Relaxed structures: GaAl3P3As

One point defect at a time was put into GaAl3P3As: Al vacancy (next to 1 As and 3 P); Cu interstitial. The perfect cell has 32 atoms. Its lattice was held, and the atoms relaxed.

GaAl3P3As (Cm), relaxed in r2SCAN:
{"group": "Cm", "cell": {"a": 12.95, "b": 3.905, "c": 6.763, "beta": 100.02}, "sites": [["Al", "2a", 0.2488, 0.5, 0.2494], ["Al", "2a", 0.255, 0, 0.7517], ["Al", "2a", 0.497, 0, 0.4926], ["As", "2a", 0.0631, 0, 0.6878], ["Ga", "2a", 0.499, 0.5, 0.0063], ["P", "2a", 0.0623, 0.5, 0.1875], ["P", "2a", 0.3111, 0, 0.4346], ["P", "2a", 0.3133, 0.5, 0.94]]}

GaAl3P3As (Cm), relaxed in r2SCAN+rVV10:
{"group": "Cm", "cell": {"a": 12.923, "b": 3.897, "c": 6.748, "beta": 100.02}, "sites": [["Al", "2a", 0.2487, 0.5, 0.2494], ["Al", "2a", 0.2551, 0, 0.7518], ["Al", "2a", 0.497, 0, 0.4926], ["As", "2a", 0.0632, 0, 0.688], ["Ga", "2a", 0.4991, 0.5, 0.0063], ["P", "2a", 0.0623, 0.5, 0.1873], ["P", "2a", 0.311, 0, 0.4345], ["P", "2a", 0.3134, 0.5, 0.9401]]}

A neutral Al vacancy (next to 1 As and 3 P) in GaAl3P3As (Cm), 32-atom cell, relaxed in r2SCAN:
31
Lattice="-6.4751 -5.8578 -0.0004 -5.2983 1.9526 -6.6597 7.652 -1.9526 -6.6589" pbc="T T T"
P -3.536 -3.895 -12.084
Al -1.185 -3.926 -11.65
P -0.578 -1.953 -10.416
Al -4.684 -3.942 -10.022
Al 1.782 -1.925 -10.026
As -3.896 -5.865 -8.7
As 2.338 -3.917 -8.738
As -4.108 -1.948 -8.741
Al -8.17 -3.902 -8.322
Al -1.69 -1.983 -8.302
P -1.232 -3.942 -7.075
P -7.645 -1.944 -7.063
P 5.264 -1.937 -7.065
P -1.117 0.004 -7.074
Ga -5.249 -5.86 -6.634
Ga 1.078 -3.92 -6.634
Ga -5.324 -1.959 -6.622
Ga 7.576 -1.93 -6.637
P -4.728 -3.908 -5.388
P 1.757 -1.962 -5.408
P -4.709 0 -5.432
Al -2.359 -3.91 -5.003
Al 4.115 -1.96 -5.01
Al -2.354 0.041 -4.998
P -1.755 -5.873 -3.755
P -1.795 -1.937 -3.77
P -8.356 -3.901 -3.734
Al -6.031 -3.907 -3.374
Al 0.541 -1.946 -3.384
As -5.297 -5.846 -2.08
Al -2.898 -1.92 -1.653

A neutral Al vacancy (next to 1 As and 3 P) in GaAl3P3As (Cm), 32-atom cell, relaxed in PBEsol:
31
Lattice="-6.4651 -5.8488 -0.0004 -5.2901 1.9496 -6.6499 7.6401 -1.9496 -6.649" pbc="T T T"
P -3.534 -3.889 -12.067
Al -1.178 -3.922 -11.622
P -0.563 -1.942 -10.396
P -0.765 -5.841 -10.31
Al -4.66 -3.974 -9.991
Al 1.801 -1.885 -9.997
As 2.322 -3.91 -8.722
As -4.099 -1.954 -8.723
As -3.712 -5.861 -8.645
Al -8.154 -3.897 -8.311
Al -1.675 -1.99 -8.277
P -1.271 -4.014 -7.113
P 5.216 -1.859 -7.103
P -1.095 0.004 -7.066
P -7.636 -1.937 -7.049
Ga -5.214 -5.854 -6.648
Ga 1.041 -3.919 -6.626
Ga -5.316 -1.958 -6.604
Ga 7.535 -1.919 -6.631
P -4.727 -3.909 -5.377
P 1.745 -1.969 -5.41
P -4.706 0.013 -5.432
Al -2.349 -3.908 -5.006
Al 4.108 -1.963 -5.017
Al -2.346 0.062 -4.996
P -1.742 -5.873 -3.751
P -1.809 -1.93 -3.771
Al -6.058 -3.902 -3.376
Al 0.528 -1.944 -3.387
As -5.296 -5.834 -2.076
Al -2.894 -1.904 -1.64

A neutral Al vacancy (next to 1 As and 3 P) in GaAl3P3As (Cm), 32-atom cell, relaxed in r2SCAN+rVV10:
31
Lattice="-6.4614 -5.8453 -0.0005 -5.2871 1.9484 -6.6457 7.6357 -1.9484 -6.6447" pbc="T T T"
P -3.529 -3.886 -12.059
Al -1.18 -3.918 -11.62
P -0.572 -1.944 -10.393
Al -4.668 -3.941 -9.996
Al 1.786 -1.914 -10.001
As -3.844 -5.854 -8.67
As 2.33 -3.909 -8.718
As -4.098 -1.945 -8.72
Al -8.152 -3.894 -8.304
Al -1.684 -1.983 -8.282
P -1.241 -3.96 -7.077
P 5.242 -1.907 -7.068
P -1.108 0.003 -7.06
P -7.63 -1.938 -7.046
Ga 1.091 -7.767 -6.626
Ga -5.231 -5.848 -6.623
Ga 1.066 -3.913 -6.622
Ga -5.312 -1.955 -6.605
P -4.721 -3.902 -5.374
P 1.751 -1.962 -5.399
P -4.701 0.005 -5.425
Al -2.353 -3.904 -4.996
Al 4.107 -1.956 -5.005
Al -2.349 0.047 -4.989
P -1.796 -1.932 -3.765
P -1.748 -5.863 -3.747
P -8.357 -3.892 -3.703
Al -6.028 -3.9 -3.365
Al 0.536 -1.943 -3.378
As -5.286 -5.835 -2.075
Al -2.892 -1.911 -1.647

A neutral Cu interstitial in GaAl3P3As (Cm), 32-atom cell, relaxed in r2SCAN:
33
Lattice="-6.4751 -5.8578 -0.0004 -5.2983 1.9526 -6.6597 7.652 -1.9526 -6.6589" pbc="T T T"
P -3.526 -3.846 -12.122
Al -1.154 -3.833 -11.707
Cu -2.838 -5.803 -10.9
P -0.596 -1.902 -10.454
Al -4.736 -3.845 -10.073
Al 1.734 -1.913 -10.077
As 2.392 -3.852 -8.786
As -4.084 -1.902 -8.783
As -4.131 -5.81 -8.735
Al -1.687 -5.81 -8.333
Al -8.16 -3.863 -8.348
Al -1.687 -1.911 -8.346
P -1.162 -3.858 -7.094
P -7.633 -1.91 -7.104
P 5.3 -1.911 -7.097
P -1.165 0.044 -7.096
Ga 1.147 -7.758 -6.711
Ga 1.162 -3.816 -6.691
Ga -5.309 -1.946 -6.688
Ga -5.346 -5.817 -6.572
P -4.708 0.041 -5.46
P -4.675 -3.855 -5.444
P 1.786 -1.913 -5.43
Al -2.344 -3.864 -5.031
Al 4.12 -1.905 -5.027
Al -2.337 0.015 -5.045
P -1.768 -5.815 -3.798
P -8.191 -3.864 -3.792
P -1.763 -1.914 -3.797
Al -5.832 -3.86 -3.415
Al 0.572 -1.911 -3.42
As -5.261 -5.823 -2.127
Al -2.862 -1.909 -1.695

A neutral Cu interstitial in GaAl3P3As (Cm), 32-atom cell, relaxed in PBEsol:
33
Lattice="-6.4651 -5.8488 -0.0004 -5.2901 1.9496 -6.6499 7.6401 -1.9496 -6.649" pbc="T T T"
P -3.52 -3.837 -12.109
Al -1.155 -3.83 -11.689
Cu -2.848 -5.793 -10.88
P -0.597 -1.9 -10.44
Al -4.726 -3.841 -10.06
Al 1.731 -1.907 -10.065
As 2.39 -3.844 -8.77
As -4.074 -1.898 -8.767
As -4.129 -5.801 -8.711
Al -1.684 -5.803 -8.325
Al -8.141 -3.855 -8.337
Al -1.677 -1.909 -8.333
P -1.158 -3.855 -7.083
P -7.619 -1.907 -7.092
P 5.295 -1.908 -7.086
P -1.162 0.045 -7.086
Ga 1.145 -7.744 -6.697
Ga 1.158 -3.808 -6.681
Ga -5.303 -1.944 -6.678
Ga -5.344 -5.81 -6.55
P -4.701 0.04 -5.459
P -4.666 -3.848 -5.441
P 1.785 -1.913 -5.424
Al -2.339 -3.858 -5.023
Al 4.116 -1.903 -5.021
Al -2.337 0.018 -5.039
P -1.764 -5.806 -3.796
P -8.181 -3.859 -3.79
P -1.764 -1.911 -3.794
Al -5.824 -3.855 -3.411
Al 0.567 -1.907 -3.418
As -5.251 -5.814 -2.12
Al -2.851 -1.907 -1.691

A neutral Cu interstitial in GaAl3P3As (Cm), 32-atom cell, relaxed in r2SCAN+rVV10:
33
Lattice="-6.4614 -5.8453 -0.0005 -5.2871 1.9484 -6.6457 7.6357 -1.9484 -6.6447" pbc="T T T"
P -3.519 -3.834 -12.098
Al -1.152 -3.824 -11.683
Cu -2.837 -5.79 -10.88
P -0.596 -1.898 -10.432
Al -4.727 -3.836 -10.051
Al 1.729 -1.91 -10.054
As 2.388 -3.844 -8.765
As -4.075 -1.898 -8.762
As -4.122 -5.798 -8.714
Al -1.682 -5.798 -8.315
Al -8.142 -3.854 -8.33
Al -1.682 -1.907 -8.328
P -1.158 -3.85 -7.079
P -7.616 -1.906 -7.089
P 5.291 -1.907 -7.081
P -1.161 0.044 -7.082
Ga 1.144 -7.741 -6.696
Ga 1.159 -3.806 -6.677
Ga -5.299 -1.943 -6.674
Ga -5.335 -5.805 -6.557
P -4.698 0.038 -5.451
P -4.665 -3.847 -5.435
P 1.782 -1.909 -5.42
Al -2.339 -3.855 -5.02
Al 4.112 -1.901 -5.017
Al -2.332 0.014 -5.036
P -1.765 -5.802 -3.791
P -8.175 -3.856 -3.785
P -1.76 -1.91 -3.789
Al -5.821 -3.853 -3.407
Al 0.57 -1.906 -3.413
As -5.25 -5.81 -2.12
Al -2.854 -1.905 -1.69
